Relaxed structures: AlNbO4

One point defect at a time was put into strained AlNbO4: O vacancy (next to 1 Al and 2 Nb); Al vacancy. The perfect cell has 24 atoms. Its lattice was held, and the atoms relaxed.

A neutral O vacancy (next to 1 Al and 2 Nb) in AlNbO4 (Cmmm), under +2% of biaxial strain in the (001) plane ({001} on the underlying tetragonal axes), 24-atom cell, relaxed in PBE (VASP):
{"group": "Imm2", "cell": {"a": 6.561, "b": 11.869, "c": 6.717}, "sites": [["Al", "2a", 0, 0, 0.4984], ["Al", "2b", 0, 0.5, 0.4464], ["Al", "4d", 0, 0.2515, 0.5116], ["Nb", "4d", 0, 0.1115, 0.9981], ["Nb", "4d", 0, 0.3513, 0.0232], ["O", "2a", 0, 0, 0.2204], ["O", "2a", 0, 0, 0.7759], ["O", "2b", 0, 0.5, 0.1677], ["O", "4d", 0, 0.2432, 0.2207], ["O", "4d", 0, 0.2518, 0.7938], ["O", "8e", 0.1898, 0.3807, 0.4979], ["O", "8e", 0.2001, 0.1258, 0.5008]]}

A neutral Al vacancy in AlNbO4 (Cmmm), under +2% of biaxial strain in the (001) plane ({001} on the underlying tetragonal axes), 24-atom cell, spin-polarized, relaxed in PBE (VASP):
{"group": "Immm", "cell": {"a": 6.561, "b": 6.717, "c": 11.869}, "sites": [["Al", "2d", 0, 0.5, 0], ["Al", "4j", 0, 0.5, 0.2436], ["Nb", "4i", 0, 0, 0.1257], ["Nb", "4i", 0, 0, 0.3807], ["O", "4g", 0, 0.1974, 0], ["O", "4h", 0, 0.191, 0.5], ["O", "8l", 0, 0.2065, 0.2507], ["O", "8m", 0.192, 0.5, 0.1202], ["O", "8m", 0.2107, 0.5, 0.3473]]}
